Relaxed structures: InGa3O6

A uniaxial stress strained InGa3O6 along [0001]. Positive strain is tensile. The atoms and the rest of the lattice relaxed, so that the only stress is the imposed one.

InGa3O6 (R3), -2.25% uniaxial strain along [0001], relaxed in PBEsol (VASP):
{"group": "R3", "cell": {"a": 5.163, "c": 13.391}, "sites": [["Ga", "3a", 0, 0, 0.1466], ["Ga", "3a", 0, 0, 0.6419], ["Ga", "3a", 0, 0, 0.8557], ["In", "3a", 0, 0, 0.3652], ["O", "9b", 0.0069, 0.692, 0.2462], ["O", "9b", 0.0287, 0.3941, 0.4173]]}

InGa3O6 (R3), -2.25% uniaxial strain along [0001], other dimensions held, relaxed in PBEsol (VASP):
{"group": "R3", "cell": {"a": 5.136, "c": 13.391}, "sites": [["Ga", "3a", 0, 0, 0.1443], ["Ga", "3a", 0, 0, 0.3579], ["Ga", "3a", 0, 0, 0.853], ["In", "3a", 0, 0, 0.6347], ["O", "9b", 0.0254, 0.6736, 0.4205], ["O", "9b", 0.0611, 0.3618, 0.9162]]}
